Computed properties of Ag4NiIn3 (P2/m)

Ag4NiIn3 was derived from Ag4CuIn3 (P2/m; itself made from Ag by substitution) by replacing Cu by Ni.

We optimised the atoms and lattice with plane-wave PBEsol in VASP, keeping the symmetry. For comparison we relaxed it with the machine-learned potential PET-OMat-S.

Computing times, on virtual CPUs of a shared Intel Xeon server
Method | k-points | One run
PBEsol (VASP) | 8×13×4 | 1.8 min on 4 CPUs
r2SCAN (VASP) | 8×13×4 | 5.1 min on 16 CPUs
PET-OMat-S | n/a | under 1 s on 1 CPU
One run is the wall time to compute the 8-atom cell from scratch, at fixed geometry with those k-points, plus any analysis of its bands, orbitals and charges, which differs between methods.

The cell's proportions changed by 24% as it relaxed. A machine-learned potential finds that this structure, once disturbed, distorts and gains at least 9 meV per atom. The properties listed below are for a state with no moment on Ni. The density of states is a broadened average over interpolated bands, and can be 20% or more from the value at the Fermi level itself.

Property | PBEsol | PET-OMat-S
Formation energy (eV/atom) | 0.001 | 0.006
Volume per atom (Å³) | 17.91 | 19.13
Bulk modulus (GPa) | n/a | 73
Density of states at E_F (states/eV per atom) | 0.33 | n/a

It has no band gap in PBEsol.

At 0 K, PET-OMat-S finds it unstable, with imaginary vibration in a supercell of 64 atoms (down to 39i cm⁻¹).

The crystal is monoclinic (P2/m). Its primitive cell in JSON:
{"lattice_angstrom": [[4.503, 0.0, 0.2472], [0.0, 3.5321, 0.0], [0.4746, 0.0, 9.0333]], "species": ["Ni", "Ag", "Ag", "Ag", "Ag", "In", "In", "In"], "fractional": [[0.0, 0.0, 0.5], [0.5, 0.5, 0.0], [0.5, 0.5, 0.5], [0.5606, 0.0, 0.2536], [0.4394, 0.0, 0.7464], [0.0, 0.0, 0.0], [0.0561, 0.5, 0.2888], [0.9439, 0.5, 0.7112]]}